Relaxed structures: Mg2TiSiO6

A uniaxial stress strained Mg2TiSiO6 along [0001]. Positive strain is tensile. Indices refer to the conventional cell of the ordered crystal (R3). The atoms and the rest of the lattice relaxed, so that the only stress is the imposed one.

Mg2TiSiO6 (R3), -1.2% uniaxial strain along [0001], relaxed in PBEsol (VASP):
{"group": "R3", "cell": {"a": 4.932, "c": 13.4}, "sites": [["Mg", "3a", 0, 0, 0.3626], ["Mg", "3a", 0, 0, 0.6449], ["O", "9b", 0.0469, 0.3737, 0.9079], ["O", "9b", 0.0477, 0.7109, 0.7542], ["Si", "3a", 0, 0, 0.1524], ["Ti", "3a", 0, 0, 0.8536]]}

Mg2TiSiO6 (R3), -2.4% uniaxial strain along [0001], relaxed in PBEsol (VASP):
{"group": "R3", "cell": {"a": 4.943, "c": 13.237}, "sites": [["Mg", "3a", 0, 0, 0.3633], ["Mg", "3a", 0, 0, 0.6445], ["O", "9b", 0.0471, 0.3743, 0.9081], ["O", "9b", 0.048, 0.7113, 0.7538], ["Si", "3a", 0, 0, 0.152], ["Ti", "3a", 0, 0, 0.8545]]}

Mg2TiSiO6 (R3), -3.6% uniaxial strain along [0001], relaxed in PBEsol (VASP):
{"group": "R3", "cell": {"a": 4.955, "c": 13.074}, "sites": [["Mg", "3a", 0, 0, 0.3641], ["Mg", "3a", 0, 0, 0.6441], ["O", "9b", 0.0472, 0.3749, 0.9083], ["O", "9b", 0.0482, 0.7117, 0.7533], ["Si", "3a", 0, 0, 0.1517], ["Ti", "3a", 0, 0, 0.8554]]}

Mg2TiSiO6 (R3), -3.6% uniaxial strain along [0001], other dimensions held, relaxed in PBEsol (VASP):
{"group": "R3", "cell": {"a": 4.922, "c": 13.074}, "sites": [["Mg", "3a", 0, 0, 0.3554], ["Mg", "3a", 0, 0, 0.6362], ["O", "9b", 0.003, 0.6219, 0.5802], ["O", "9b", 0.0045, 0.2915, 0.7583], ["Si", "3a", 0, 0, 0.8482], ["Ti", "3a", 0, 0, 0.1447]]}
